Relaxed structures: Cd6ZnS7

One point defect at a time was put into Cd6ZnS7: S vacancy (site 1 of 3); S vacancy (site 3 of 3); Cd vacancy (site 2 of 2). The perfect cell has 28 atoms. Its lattice was held, and the atoms relaxed.

Cd6ZnS7 (R3), relaxed in PBEsol (VASP):
{"group": "R3", "cell": {"a": 10.775, "c": 9.985}, "sites": [["Cd", "9b", 0.0505, 0.8116, 0.2431], ["Cd", "9b", 0.1449, 0.4271, 0.5663], ["S", "3a", 0, 0, 0.3371], ["S", "9b", 0.0509, 0.8125, 0.9907], ["S", "9b", 0.1525, 0.444, 0.3138], ["Zn", "3a", 0, 0, 0.571]]}

A neutral S vacancy (site 1 of 3) in Cd6ZnS7 (R3), 28-atom cell, relaxed in PBEsol (VASP):
27
Lattice="0 -6.2209 -6.6565 5.3875 -3.1105 6.6565 -5.3875 -3.1105 6.6565" pbc="T T T"
S -0.008 -6.237 -3.344
Zn 0.194 -5.707 -1.149
Cd -2.601 -8.955 -0.735
S -1.48 -4.502 -0.198
S 2.225 -5.834 -0.143
Cd -0.822 -8.606 1.789
Cd -4.607 -7.08 2.358
Cd 2.225 -5.726 2.445
Cd -1.571 -4.495 2.368
Cd 1.592 -1.855 2.438
Cd 3.004 -9.834 2.453
S -1.402 -10.771 3.131
S 1.382 -8.011 3.108
S -2.212 -6.832 3.123
S 4.624 -5.233 3.154
S -3.16 -2.761 3.318
S 0.666 -3.977 3.437
Cd 1.479 -8.017 5.643
Cd -1.481 -10.739 5.662
Cd -2.225 -6.705 5.692
Cd 4.563 -5.238 5.696
Cd 0.319 -3.713 6.016
S 0.896 -10.335 6.501
S -3.836 -4.922 6.559
S 2.897 -3.546 6.572
S 0.041 -6.224 6.732
Zn 0.043 -6.256 9.096

A neutral S vacancy (site 3 of 3) in Cd6ZnS7 (R3), 28-atom cell, relaxed in PBEsol (VASP):
{"group": "R3", "cell": {"a": 10.775, "c": 19.969}, "sites": [["Cd", "9b", 0.0548, 0.8179, 0.9456], ["Cd", "9b", 0.0625, 0.8143, 0.4538], ["Cd", "9b", 0.1408, 0.4272, 0.286], ["Cd", "9b", 0.1814, 0.035, 0.1222], ["S", "3a", 0, 0, 0.6656], ["S", "9b", 0.042, 0.8157, 0.3248], ["S", "9b", 0.0603, 0.8242, 0.8195], ["S", "9b", 0.1423, 0.4124, 0.1592], ["S", "9b", 0.1504, 0.4295, 0.6619], ["Zn", "3a", 0, 0, 0.3135], ["Zn", "3a", 0, 0, 0.7836]]}

A neutral Cd vacancy (site 2 of 2) in Cd6ZnS7 (R3), 28-atom cell, spin-polarized, relaxed in PBEsol (VASP):
27
Lattice="0 -6.2209 -6.6565 5.3875 -3.1105 6.6565 -5.3875 -3.1105 6.6565" pbc="T T T"
S -0.008 -6.219 -3.285
Cd -0.685 -2.201 -0.983
Zn -0.003 -6.263 -0.929
S -0.818 -8.289 -0.205
S 2.201 -5.821 -0.203
S -1.409 -4.519 -0.191
Cd -0.748 -8.466 2.282
Cd 2.295 -5.751 2.331
Cd -4.638 -7.114 2.361
Cd -1.624 -4.433 2.352
Cd 1.549 -1.737 2.351
Cd 3.06 -9.876 2.476
S -1.436 -10.766 3.141
S 4.638 -5.203 3.127
S 1.551 -7.981 3.242
S -2.297 -6.704 3.247
S 0.729 -3.98 3.215
S -3.248 -2.746 3.217
Cd -1.469 -10.682 5.691
Cd 1.556 -8.067 5.778
Cd -2.361 -6.603 5.782
Cd 0.69 -3.94 5.758
S 0.859 -10.345 6.528
S -3.801 -4.704 6.509
S 3.071 -3.581 6.578
S 0.007 -6.236 6.673
Zn 0.032 -6.215 9.028
